Computed properties of LiYbAg2SbP (P-3m1)

LiYbAg2SbP was built from LiYbCu2P2 (P-3m1) by replacing Cu by Ag, then making a 2 + 2 superlattice of P and Sb (0001) planes.

Our DFT code relaxed the cell in r2SCAN, with our DFT code's soft PAW datasets, plane waves to 500 eV, Gaussian smearing of 0.1 eV. A copy was also relaxed with the hybrid HSE06 (our DFT code), PBEsol (our DFT code) and the machine-learned potential PET-OMat-S.

Computing times, on virtual CPUs of a shared Intel Xeon server
Method | k-points | One run
r2SCAN (our DFT code) | 9×9×3 | 2.6 min on 2 CPUs
r2SCAN (VASP) | 9×9×3 | not given
PBEsol (our DFT code) | 9×9×3 | 2.5 min on 1 CPU
MS0 (VASP) | 9×9×3 | not given
HSE06 (our DFT code) | 9×9×3 | 4.6 min on 16 CPUs
PET-OMat-S | n/a | under 1 s on 1 CPU
One run is the wall time to compute the 12-atom cell from scratch, at fixed geometry with those k-points, plus any analysis of its bands, orbitals and charges, which differs between methods.

The formation energy's elemental references include orthorhombic P. HSE06 tends to make a metal's bands too wide and its moments too large, so a GGA is often nearer to measurement. The density of states is a broadened average over interpolated bands, and can be 20% or more from the value at the Fermi level itself. A review of the runs doubts the density of states from r2SCAN (our DFT code) and PBEsol (our DFT code), as the average over energy may be far from the value at the Fermi level itself, and can even change the other way.

Formation energy (eV/atom): r2SCAN gives −0.589, HSE06 gives −0.528, PBEsol gives −0.542, PET-OMat-S gives −0.538
Volume per atom (Å³): r2SCAN gives 19.83, HSE06 gives 20.37, PBEsol gives 19.04, PET-OMat-S gives 19.59
Bulk modulus (GPa): PET-OMat-S gives 72
Density of states within 0.4 eV of E_F (states/eV per atom): r2SCAN gives 2.03, HSE06 gives 0.38, PBEsol gives 1.97

It has no band gap in r2SCAN. It has none in HSE06 either. In VASP, r2SCAN gives a density of states within 0.4 eV of E_F of 0.13 states/eV per atom.

At 0 K, PET-OMat-S finds a vibration that is very soft or unstable.

Trigonal, P-3m1 (No. 164), with a = 4.371 Å, c = 14.379 Å
Li 1a (0, 0, 0), 1b (0, 0, 1/2)
Sb 2d (1/3, 2/3, 0.3595)
P 2d (2/3, 1/3, 0.1241)
Ag 2d (1/3, 2/3, 0.0739), 2d (2/3, 1/3, 0.4370)
Yb 2c (0, 0, 0.2267)